Relaxed structures: MoPt3

In MoPt3, every Mo atom was replaced by Nb or W. Each began in the structure of MoPt3, and the atoms and the lattice relaxed within its symmetry.

MoPt3 (P4/mmm), relaxed in PBEsol (VASP):
{"group": "P4/mmm", "cell": {"a": 2.735, "c": 7.991}, "sites": [["Mo", "1a", 0, 0, 0], ["Pt", "1b", 0, 0, 0.5], ["Pt", "2h", 0.5, 0.5, 0.2403]]}

MoPt3 (P4/mmm), relaxed in BEEF-vdW (VASP):
{"group": "P4/mmm", "cell": {"a": 2.781, "c": 8.137}, "sites": [["Mo", "1a", 0, 0, 0], ["Pt", "1b", 0, 0, 0.5], ["Pt", "2h", 0.5, 0.5, 0.2382]]}

NbPt3 (P4/mmm), relaxed in BEEF-vdW (VASP):
{"group": "P4/mmm", "cell": {"a": 2.827, "c": 8.155}, "sites": [["Nb", "1a", 0, 0, 0], ["Pt", "1b", 0, 0, 0.5], ["Pt", "2h", 0.5, 0.5, 0.2411]]}

NbPt3 (P4/mmm), relaxed in LDA (ABINIT):
{"group": "P4/mmm", "cell": {"a": 2.756, "c": 7.974}, "sites": [["Nb", "1a", 0, 0, 0], ["Pt", "1b", 0, 0, 0.5], ["Pt", "2h", 0.5, 0.5, 0.2443]]}

NbPt3 (P4/mmm), relaxed in r2SCAN (VASP):
{"group": "P4/mmm", "cell": {"a": 2.794, "c": 8.082}, "sites": [["Nb", "1a", 0, 0, 0], ["Pt", "1b", 0, 0, 0.5], ["Pt", "2h", 0.5, 0.5, 0.2426]]}

WPt3 (P4/mmm), relaxed in PBEsol (VASP):
{"group": "P4/mmm", "cell": {"a": 2.748, "c": 7.979}, "sites": [["Pt", "1b", 0, 0, 0.5], ["Pt", "2h", 0.5, 0.5, 0.24], ["W", "1a", 0, 0, 0]]}

WPt3 (P4/mmm), relaxed in BEEF-vdW (VASP):
{"group": "P4/mmm", "cell": {"a": 2.794, "c": 8.117}, "sites": [["Pt", "1b", 0, 0, 0.5], ["Pt", "2h", 0.5, 0.5, 0.2375], ["W", "1a", 0, 0, 0]]}

WPt3 (P4/mmm), relaxed in LDA (ABINIT):
{"group": "P4/mmm", "cell": {"a": 2.729, "c": 7.923}, "sites": [["Pt", "1b", 0, 0, 0.5], ["Pt", "2h", 0.5, 0.5, 0.24], ["W", "1a", 0, 0, 0]]}

WPt3 (P4/mmm), relaxed in r2SCAN (VASP):
{"group": "P4/mmm", "cell": {"a": 2.762, "c": 8.051}, "sites": [["Pt", "1b", 0, 0, 0.5], ["Pt", "2h", 0.5, 0.5, 0.239], ["W", "1a", 0, 0, 0]]}

NbPt3 (P4/mmm), held on the lattice of MoPt3, relaxed in PBEsol (VASP):
{"group": "P4/mmm", "cell": {"a": 2.735, "c": 7.991}, "sites": [["Nb", "1a", 0, 0, 0], ["Pt", "1b", 0, 0, 0.5], ["Pt", "2h", 0.5, 0.5, 0.2445]]}

NbPt3 (P4/mmm), held on the lattice of MoPt3, relaxed in BEEF-vdW (VASP):
{"group": "P4/mmm", "cell": {"a": 2.781, "c": 8.138}, "sites": [["Nb", "1a", 0, 0, 0], ["Pt", "1b", 0, 0, 0.5], ["Pt", "2h", 0.5, 0.5, 0.2422]]}

NbPt3 (P4/mmm), held on the lattice of MoPt3, relaxed in LDA (ABINIT):
{"group": "P4/mmm", "cell": {"a": 2.718, "c": 7.94}, "sites": [["Nb", "1a", 0, 0, 0], ["Pt", "1b", 0, 0, 0.5], ["Pt", "2h", 0.5, 0.5, 0.2451]]}

NbPt3 (P4/mmm), held on the lattice of MoPt3, relaxed in r2SCAN (VASP):
{"group": "P4/mmm", "cell": {"a": 2.75, "c": 8.066}, "sites": [["Nb", "1a", 0, 0, 0], ["Pt", "1b", 0, 0, 0.5], ["Pt", "2h", 0.5, 0.5, 0.2436]]}
